Crystal record: Ti6Mo2Cu3Ni (I4mm)

This crystal was built from Ti3MoCu2 (P4/mmm) by replacing 25% of the Cu by Ni in an ordered pattern.

How was it computed?
Structure relaxed by r2SCAN in our DFT code. Relaxed separately: the hybrid HSE06 (our DFT code), PBEsol (our DFT code) and the machine-learned potential PET-OMat-S.

Computing times, on virtual CPUs of a shared Intel Xeon server
Method | k-points | One run
r2SCAN (our DFT code) | 7×7×7 | 2.2 min on 2 CPUs
PBEsol (our DFT code) | 7×7×7 | 2.3 min on 1 CPU
MS-B86bl (VASP) | 7×7×7 | not given
r2SCAN+rVV10 (our DFT code) | 7×7×7 | 2.6 min on 1 CPU
HSE06 (our DFT code) | 7×7×7 | 2.8 min on 12 CPUs
HSEsol (our DFT code) | 7×7×7 | 2.7 min on 12 CPUs
PET-OMat-S | n/a | under 1 s on 1 CPU
One run is the wall time to compute the 12-atom cell from scratch, at fixed geometry with those k-points, plus any analysis of its bands, orbitals and charges, which differs between methods.

The properties listed below are for a state with no moment on Ni. HSE06 tends to make a metal's bands too wide and its moments too large, so a GGA is often nearer to measurement. The density of states is a broadened average over interpolated bands, and can be 20% or more from the value at the Fermi level itself. The k-mesh alone can make changes of about 3% in the density of states, so its trend here is hardly resolved.

Where are the atoms?
Tetragonal, I4mm (No. 107), with a = 4.444 Å, c = 17.804 Å
Ti 4b (0, 1/2, 0.0018), 4b (0, 1/2, 0.1669), 4b (0, 1/2, 0.3327)
Ni 2a (0, 0, 0.0751)
Cu 2a (0, 0, 0.5814), 2a (0, 0, 0.4206), 2a (0, 0, 0.9210)
Mo 2a (0, 0, 0.2487), 2a (0, 0, 0.7504)

What is known of its stability?
At 0 K, r2SCAN finds it unstable, with imaginary vibration at the zone centre (down to 47i cm⁻¹).

What does the calculation predict?
Formation energy (eV/atom): r2SCAN gives −0.138, HSE06 gives −0.078, PBEsol gives −0.154, PET-OMat-S gives −0.153
Volume per atom (Å³): r2SCAN gives 14.65, HSE06 gives 14.76, PBEsol gives 14.31, PET-OMat-S gives 14.86
Density of states within 0.4 eV of E_F (states/eV per atom): r2SCAN gives 1.06, HSE06 gives 0.78, PBEsol gives 1.10

It has no band gap in r2SCAN, and the states at the Fermi level are mainly Ti d. It has none in HSE06 or HSEsol either.